Computed properties of Sn8Bi2As3P (Pm)

Sn8Bi2As3P was modelled from Sn4BiP2 (R-3m) by replacing 75% of the P by As in an ordered pattern.

Method
Structure relaxed by PBEsol in a DFT program. Also run on that structure: the hybrid HSE06. Relaxed separately: the machine-learned potential MACE-MPA-0 and r2SCAN.

Computing times, on virtual CPUs of a shared AMD EPYC server
Method | k-points | One run
PBEsol | 8×5×3 | 3 min on 1 CPU
r2SCAN | 8×5×3 | 90 s on 2 CPUs
HSE06 | 8×5×3 | 2.2 min on 12 CPUs
MACE-MPA-0 | n/a | under 1 s on 1 CPU
One run is the wall time to compute the 14-atom cell from scratch, at fixed geometry with those k-points, plus any analysis of its bands, orbitals and charges, which differs between methods.

The formation energy's elemental references include orthorhombic P. HSE06 tends to make a metal's bands too wide and its moments too large, so a GGA is often nearer to measurement. The density of states is a broadened average over interpolated bands, and can be 20% or more from the value at the Fermi level itself.

Properties
Property | PBEsol | HSE06 | MACE-MPA-0 | r2SCAN
Formation energy (eV/atom) | −0.029 | n/a | 0.002 | 0.049
Volume per atom (Å³) | 26.13 | n/a | 27.25 | 26.98
Bulk modulus (GPa) | n/a | n/a | 43 | n/a
Density of states within 0.4 eV of E_F (states/eV per atom) | 0.41 | 0.33 | n/a | 0.34

It has no band gap in PBEsol. It has none in HSE06 either.

Stability
At 0 K, MACE-MPA-0 finds no imaginary vibration in a supercell of 28 atoms.

Structure
The crystal is monoclinic (Pm). Its primitive cell in POSCAR format:
Sn8Bi2As3P
1.0
4.1388 0 0
0 7.1293 -0.0065
0 -2.3871 12.401
As P Sn Bi
3 1 8 2
Direct
0.5 0.9324 0.2971
0 0.5692 0.7021
0.5 0.0639 0.699
0 0.433 0.297
0 0.1474 0.4131
0.5 0.6284 0.41
0.5 0.363 0.5853
0 0.8582 0.5814
0 0.2752 0.8399
0.5 0.7836 0.8438
0.5 0.2302 0.1669
0 0.7158 0.1626
0 0.0024 0.0026
0.5 0.4974 0.9993